Relaxed structures: Cu2ZnGeTe4

In Cu2ZnGeTe4, one Cu atom in 8 was replaced by Mg, Ag or Pb. All runs used one cell of 32 atoms, in which the atoms and the lattice relaxed.

Mg substituting for Cu in Cu2ZnGeTe4 (I-42m), 1 in 8, relaxed in r2SCAN:
{"group": "I-4", "cell": {"a": 8.61, "c": 24.111}, "sites": [["Cu", "2b", 0, 0, 0.5], ["Cu", "2c", 0, 0.5, 0.25], ["Cu", "2d", 0, 0.5, 0.75], ["Cu", "4e", 0, 0, 0.2486], ["Cu", "4f", 0, 0.5, 0.5026], ["Ge", "8g", 0.2436, 0.2491, 0.6265], ["Mg", "2a", 0, 0, 0], ["Te", "8g", 0, 0.749, 0.8082], ["Te", "8g", 0.0014, 0.7518, 0.3068], ["Te", "8g", 0.002, 0.7348, 0.0641], ["Te", "8g", 0.003, 0.7515, 0.5588], ["Zn", "8g", 0.2432, 0.7519, 0.628]]}

Mg substituting for Cu in Cu2ZnGeTe4 (I-42m), 1 in 8, relaxed in PBEsol:
{"group": "I-4", "cell": {"a": 8.559, "c": 23.846}, "sites": [["Cu", "2b", 0, 0, 0.5], ["Cu", "2c", 0, 0.5, 0.25], ["Cu", "2d", 0, 0.5, 0.75], ["Cu", "4e", 0, 0, 0.2483], ["Cu", "4f", 0, 0.5, 0.5026], ["Ge", "8g", 0.243, 0.249, 0.6268], ["Mg", "2a", 0, 0, 0], ["Te", "8g", 0.0001, 0.248, 0.306], ["Te", "8g", 0.0016, 0.2512, 0.8076], ["Te", "8g", 0.0025, 0.7331, 0.0641], ["Te", "8g", 0.0037, 0.7516, 0.5581], ["Zn", "8g", 0.243, 0.7521, 0.6279]]}

Ag substituting for Cu in Cu2ZnGeTe4 (I-42m), 1 in 8, relaxed in r2SCAN:
{"group": "I-4", "cell": {"a": 8.565, "c": 24.1}, "sites": [["Ag", "2a", 0, 0, 0], ["Cu", "2b", 0, 0, 0.5], ["Cu", "2c", 0, 0.5, 0.25], ["Cu", "2d", 0, 0.5, 0.75], ["Cu", "4e", 0, 0, 0.2476], ["Cu", "4f", 0, 0.5, 0.5012], ["Ge", "8g", 0.2472, 0.2473, 0.6263], ["Te", "8g", 0.0014, 0.2492, 0.5589], ["Te", "8g", 0.0019, 0.7485, 0.8092], ["Te", "8g", 0.0019, 0.7529, 0.3068], ["Te", "8g", 0.002, 0.2628, 0.0634], ["Zn", "8g", 0.247, 0.7525, 0.6266]]}

Ag substituting for Cu in Cu2ZnGeTe4 (I-42m), 1 in 8, relaxed in PBEsol:
{"group": "I-4", "cell": {"a": 8.518, "c": 23.807}, "sites": [["Ag", "2a", 0, 0, 0], ["Cu", "2b", 0, 0, 0.5], ["Cu", "2c", 0, 0.5, 0.25], ["Cu", "2d", 0, 0.5, 0.75], ["Cu", "4e", 0, 0, 0.2476], ["Cu", "4f", 0, 0.5, 0.5012], ["Ge", "8g", 0.2473, 0.2475, 0.6261], ["Te", "8g", 0, 0.2472, 0.3061], ["Te", "8g", 0.0002, 0.2516, 0.8085], ["Te", "8g", 0.0005, 0.7376, 0.0625], ["Te", "8g", 0.0007, 0.7508, 0.5581], ["Zn", "8g", 0.2466, 0.7526, 0.6265]]}

Pb substituting for Cu in Cu2ZnGeTe4 (I-42m), 1 in 8, relaxed in r2SCAN:
{"group": "I-4", "cell": {"a": 8.661, "c": 24.391}, "sites": [["Cu", "2b", 0, 0, 0.5], ["Cu", "2c", 0, 0.5, 0.25], ["Cu", "2d", 0, 0.5, 0.75], ["Cu", "4e", 0, 0, 0.2449], ["Cu", "4f", 0, 0.5, 0.5038], ["Ge", "8g", 0.2403, 0.2446, 0.6285], ["Pb", "2a", 0, 0, 0], ["Te", "8g", 0.0009, 0.7563, 0.3037], ["Te", "8g", 0.001, 0.7464, 0.8087], ["Te", "8g", 0.0018, 0.7141, 0.0718], ["Te", "8g", 0.0029, 0.7524, 0.559], ["Zn", "8g", 0.2373, 0.7544, 0.6303]]}

Pb substituting for Cu in Cu2ZnGeTe4 (I-42m), 1 in 8, relaxed in PBEsol:
{"group": "I-4", "cell": {"a": 8.607, "c": 24.085}, "sites": [["Cu", "2b", 0, 0, 0.5], ["Cu", "2c", 0, 0.5, 0.25], ["Cu", "2d", 0, 0.5, 0.75], ["Cu", "4e", 0, 0, 0.2448], ["Cu", "4f", 0, 0.5, 0.5045], ["Ge", "8g", 0.2404, 0.2449, 0.6283], ["Pb", "2a", 0, 0, 0], ["Te", "8g", 0.0001, 0.7559, 0.303], ["Te", "8g", 0.0003, 0.2536, 0.8081], ["Te", "8g", 0.0036, 0.7117, 0.0713], ["Te", "8g", 0.0041, 0.7528, 0.5584], ["Zn", "8g", 0.237, 0.7545, 0.6304]]}

Pb substituting for Cu in Cu2ZnGeTe4 (I-42m), 1 in 8, relaxed in r2SCAN+rVV10:
{"group": "I-4", "cell": {"a": 8.616, "c": 24.234}, "sites": [["Cu", "2b", 0, 0, 0.5], ["Cu", "2c", 0, 0.5, 0.25], ["Cu", "2d", 0, 0.5, 0.75], ["Cu", "4e", 0, 0, 0.2445], ["Cu", "4f", 0, 0.5, 0.5038], ["Ge", "8g", 0.24, 0.2444, 0.6283], ["Pb", "2a", 0, 0, 0], ["Te", "8g", 0.0008, 0.7565, 0.3035], ["Te", "8g", 0.0012, 0.7462, 0.8088], ["Te", "8g", 0.0027, 0.7139, 0.0719], ["Te", "8g", 0.0035, 0.7525, 0.5588], ["Zn", "8g", 0.2365, 0.7544, 0.6305]]}
